Relaxed structures: CuInSe2

Films of CuInSe2 with (100) faces were cut to different thicknesses. Each has the bulk's composition, and bare surfaces. Indices refer to the conventional cell of the ordered crystal (Pmn21). The in-plane lattice was held at the bulk's, and all atoms relaxed.

The (100) surface of CuInSe2 (Pmn21), 4.1 Å film, relaxed in PBE (VASP):
8
Lattice="8.3685 0 0 0 5.843 0 0 0 15.0694" pbc="T T F"
Se 0.673 4.91 6.228
Se 5.303 4.842 6.42
In 2.876 4.076 7.148
Cu 7.228 3.702 7.287
Cu 1.14 0.78 7.782
In 5.493 1.154 7.921
Se 3.066 1.92 8.649
Se 7.696 1.988 8.842

The (100) surface of CuInSe2 (Pmn21), 6.2 Å film, relaxed in PBE (VASP):
12
Lattice="8.3685 0 0 0 5.843 0 0 0 17.1387" pbc="T T F"
Se 0.864 5.164 6.273
Se 5.378 5.036 6.354
In 3.042 3.998 6.835
Cu 7.383 3.935 7.152
In 5.406 0.69 8.569
Se 2.961 1.945 8.569
Se 7.6 2.033 8.569
Cu 0.841 5.81 8.569
Cu 7.383 3.935 9.987
In 3.042 3.998 10.304
Se 5.378 5.036 10.785
Se 0.864 5.164 10.866

The (100) surface of CuInSe2 (Pmn21), 8.3 Å film, relaxed in PBE (VASP):
16
Lattice="8.3685 0 0 0 5.843 0 0 0 19.2081" pbc="T T F"
Se 0.683 5.167 6.215
Se 5.217 4.98 6.301
In 2.837 4.102 7.004
Cu 7.234 3.936 7.109
Cu 0.908 0.354 8.385
In 5.377 0.719 8.389
Se 2.946 1.966 8.605
Se 7.502 2.147 8.649
Se 5.422 4.888 10.603
Se 0.866 5.068 10.56
Cu 7.46 3.276 10.823
In 2.992 3.64 10.819
Cu 1.134 1.015 12.099
In 5.532 1.181 12.204
Se 3.152 2.058 12.907
Se 7.685 2.246 12.994
